Relaxed structures: LaAuSn

The amount of Li in strained LaAuSn was varied, by putting it in place of one Au atom in cells of 36, 18 and 12 atoms. In each cell the atoms and the lattice normal to the strained plane relaxed.

LaAuSn (P63mc), under +1.2% of biaxial strain in the (0001) plane, relaxed in PBEsol (VASP):
{"group": "P6_3mc", "cell": {"a": 4.81, "c": 7.633}, "sites": [["Au", "2b", "1/3", "2/3", 0.0024], ["La", "2a", 0, 0, 0.1906], ["Sn", "2b", "1/3", "2/3", 0.4138]]}

LaAuSn (P63mc), under +1.2% of biaxial strain in the (0001) plane, relaxed in r2SCAN (VASP):
{"group": "P6_3mc", "cell": {"a": 4.81, "c": 7.929}, "sites": [["Au", "2b", "1/3", "2/3", 0.9978], ["La", "2a", 0, 0, 0.1927], ["Sn", "2b", "1/3", "2/3", 0.4163]]}

LaAuSn (P63mc), under +1.2% of biaxial strain in the (0001) plane, relaxed in PBE (SIESTA):
{"group": "P6_3mc", "cell": {"a": 4.81, "c": 7.946}, "sites": [["Au", "2b", "1/3", "2/3", 0.998], ["La", "2a", 0, 0, 0.1932], ["Sn", "2b", "1/3", "2/3", 0.4157]]}

Li substituting for Au in LaAuSn (P63mc), under +1.2% of biaxial strain in the (0001) plane, 8.33% Li, relaxed in PBEsol (VASP):
{"group": "P31m", "cell": {"a": 8.331, "c": 15.263}, "sites": [["Au", "1a", 0, 0, 0.0014], ["Au", "2b", "1/3", "2/3", 0.0018], ["Au", "2b", "1/3", "2/3", 0.5005], ["Au", "3c", 0, 0.3321, 0.2517], ["Au", "3c", 0, 0.3337, 0.7508], ["La", "3c", 0, 0.6624, 0.3455], ["La", "3c", 0, 0.6657, 0.5963], ["La", "3c", 0, 0.6674, 0.0955], ["La", "3c", 0, 0.6675, 0.8456], ["Li", "1a", 0, 0, 0.491], ["Sn", "1a", 0, 0, 0.2082], ["Sn", "1a", 0, 0, 0.7045], ["Sn", "2b", "1/3", "2/3", 0.207], ["Sn", "2b", "1/3", "2/3", 0.7073], ["Sn", "3c", 0, 0.3303, 0.4586], ["Sn", "3c", 0, 0.3338, 0.957]]}

Li substituting for Au in LaAuSn (P63mc), under +1.2% of biaxial strain in the (0001) plane, 8.33% Li, relaxed in PBE (SIESTA):
{"group": "P31m", "cell": {"a": 8.331, "c": 15.89}, "sites": [["Au", "1a", 0, 0, 0.9994], ["Au", "2b", "1/3", "2/3", 0.4962], ["Au", "2b", "1/3", "2/3", 0.9998], ["Au", "3c", 0, 0.3318, 0.2492], ["Au", "3c", 0, 0.3331, 0.7487], ["La", "3c", 0, 0.6613, 0.347], ["La", "3c", 0, 0.6635, 0.5972], ["La", "3c", 0, 0.6675, 0.8467], ["La", "3c", 0, 0.6675, 0.0969], ["Li", "1a", 0, 0, 0.4922], ["Sn", "1a", 0, 0, 0.2091], ["Sn", "1a", 0, 0, 0.7047], ["Sn", "2b", "1/3", "2/3", 0.208], ["Sn", "2b", "1/3", "2/3", 0.7085], ["Sn", "3c", 0, 0.3263, 0.4598], ["Sn", "3c", 0, 0.3337, 0.958]]}

Li substituting for Au in LaAuSn (P63mc), under +1.2% of biaxial strain in the (0001) plane, 16.7% Li, relaxed in PBEsol (VASP):
{"group": "P31m", "cell": {"a": 8.331, "c": 7.629}, "sites": [["Au", "2b", "1/3", "2/3", 0.9977], ["Au", "3c", 0, 0.3325, 0.4971], ["La", "3c", 0, 0.6632, 0.3086], ["La", "3c", 0, 0.6663, 0.8069], ["Li", "1a", 0, 0, 0.0182], ["Sn", "1a", 0, 0, 0.5884], ["Sn", "2b", "1/3", "2/3", 0.5856], ["Sn", "3c", 0, 0.3309, 0.0827]]}

Li substituting for Au in LaAuSn (P63mc), under +1.2% of biaxial strain in the (0001) plane, 16.7% Li, relaxed in PBE (SIESTA):
{"group": "P31m", "cell": {"a": 8.331, "c": 7.943}, "sites": [["Au", "2b", "1/3", "2/3", 0.0073], ["Au", "3c", 0, 0.3314, 0.5022], ["La", "3c", 0, 0.662, 0.3054], ["La", "3c", 0, 0.664, 0.8047], ["Li", "1a", 0, 0, 0.0145], ["Sn", "1a", 0, 0, 0.5886], ["Sn", "2b", "1/3", "2/3", 0.5822], ["Sn", "3c", 0, 0.3265, 0.0801]]}

Li substituting for Au in LaAuSn (P63mc), under +1.2% of biaxial strain in the (0001) plane, 25% Li, relaxed in PBEsol (VASP):
12
Lattice="-2.4051 4.1657 0 -2.4051 -4.1657 0 0 0 15.2917" pbc="T T T"
Au -2.405 -1.389 0.037
La 0 0 1.465
Sn -2.405 -1.389 3.183
Au -2.405 1.389 3.858
La 0 0 5.267
Sn -2.405 1.389 7.059
Li -2.405 -1.389 7.488
La 0 0 9.16
Sn -2.405 -1.389 10.793
Au -2.405 1.389 11.476
La 0 0 12.943
Sn -2.405 1.389 14.641

Li substituting for Au in LaAuSn (P63mc), under +1.2% of biaxial strain in the (0001) plane, 25% Li, relaxed in r2SCAN (VASP):
12
Lattice="-2.4051 4.1657 0 -2.4051 -4.1657 0 0 0 15.8977" pbc="T T T"
La 0 0 1.541
Sn -2.405 -1.389 3.328
Au -2.405 1.389 3.931
La 0 0 5.507
Sn -2.405 1.389 7.365
Li -2.405 -1.389 7.784
La 0 0 9.538
Sn -2.405 -1.389 11.245
Au -2.405 1.389 11.894
La 0 0 13.469
Sn -2.405 1.389 15.241
Au -2.405 -1.389 15.888

Li substituting for Au in LaAuSn (P63mc), under +1.2% of biaxial strain in the (0001) plane, 25% Li, relaxed in PBE (SIESTA):
12
Lattice="-2.4051 4.1657 0 -2.4051 -4.1657 0 0 0 15.9103" pbc="T T T"
Au -2.405 -1.389 0
La 0 0 1.545
Sn -2.405 -1.389 3.33
Au -2.405 1.389 3.967
La 0 0 5.515
Sn -2.405 1.389 7.368
Li -2.405 -1.389 7.77
La 0 0 9.53
Sn -2.405 -1.389 11.243
Au -2.405 1.389 11.914
La 0 0 13.478
Sn -2.405 1.389 15.247
